Hexagonal InB5N6 from first principles

InB5N6 was derived from AlB5N6 (P-62m; itself made from BN by substitution) by replacing Al by Sc, then replacing Sc by In.

We optimised the atoms and lattice with plane-wave PBE+D3(BJ) in VASP, keeping the symmetry. We then ran the hybrid HSE06 (VASP) on the result. For comparison we relaxed it with the machine-learned potential PET-OMat-S+D3(BJ).

Computing times, on virtual CPUs of a shared server
Method | k-points | One run
PBE+D3(BJ) (VASP) | 6×6×4 | 1.9 min on 1 CPU
r2SCAN (VASP) | 6×6×4 | 6.2 min on 1 CPU
HSE06 (VASP) | 3×3×2 | 4.1 min on 2 CPUs
PET-OMat-S+D3(BJ) | n/a | under 1 s on 1 CPU
One run is the wall time to compute the 12-atom cell from scratch, at fixed geometry with those k-points, plus any analysis of its bands, orbitals and charges, which differs between methods.

A machine-learned potential finds that this structure, once disturbed, distorts and gains at least 91 meV per atom. The HSE06 k-mesh misses a band edge, which was reached by a step of 0.28 eV along the PBE+D3(BJ) bands.

Property | PBE+D3(BJ) | HSE06 | PET-OMat-S+D3(BJ)
Band gap (eV) | 3.10 | 4.42 | n/a
Formation energy (eV/atom) | −0.717 | n/a | −0.773
Volume per atom (Å³) | 10.05 | n/a | 9.87
Bulk modulus (GPa) | n/a | n/a | 150

In PBE+D3(BJ) the gap is indirect; the valence edge is mainly N p; the conduction edge is mainly B p. The tight-binding model GFN1-xTB has no result, as it relaxes the crystal to another structure.

At 0 K, PET-OMat-S+D3(BJ) finds it unstable, with imaginary vibration at the zone centre (down to 183i cm⁻¹).

The crystal is hexagonal (P-62m). Its primitive cell in fractional coordinates:
a, b, c = 4.651, 4.651, 6.439 Å; α, β, γ = 90°, 90°, 120°
B 0.3333 0.6667 0
B 0.6661 0 0.5
B 0.6666 0.3333 0
B 0 0.6661 0.5
B 0.3339 0.3339 0.5
N 0.5829 0 0
N 0.6678 0.6678 0.5
N 0 0.5829 0
N 0 0.3322 0.5
N 0.4171 0.4171 0
N 0.3323 0 0.5
In 0 0 0